Relaxed structures: Ni3Si

In Ni3Si, every Ni atom was replaced by Fe, Nb or Ir. Each began in the structure of Ni3Si, and the atoms and the lattice relaxed within its symmetry.

Fe3Si (Pm-3m), spin-polarized, relaxed in PBE (GPAW):
{"group": "Pm-3m", "cell": {"a": 3.583}, "sites": [["Fe", "3c", 0, 0.5, 0.5], ["Si", "1a", 0, 0, 0]]}
